Relaxed structures: In2GaAs3

In In2GaAs3, every In atom was replaced by Al or Sb. Each began in the structure of In2GaAs3, and the atoms and the lattice relaxed within its symmetry.

Al2GaAs3 (I-4m2), relaxed in LDA (VASP):
{"group": "I-4m2", "cell": {"a": 3.986, "c": 16.899}, "sites": [["Al", "4f", 0, 0.5, 0.5836], ["As", "2b", 0, 0, 0.5], ["As", "4e", 0, 0, 0.167], ["Ga", "2c", 0, 0.5, 0.25]]}

Sb2GaAs3 (I-4m2), held on the lattice of In2GaAs3, relaxed in LDA (VASP):
{"group": "I-4m2", "cell": {"a": 4.163, "c": 17.745}, "sites": [["As", "2b", 0, 0, 0.5], ["As", "4e", 0, 0, 0.1864], ["Ga", "2c", 0, 0.5, 0.25], ["Sb", "4f", 0, 0.5, 0.5964]]}
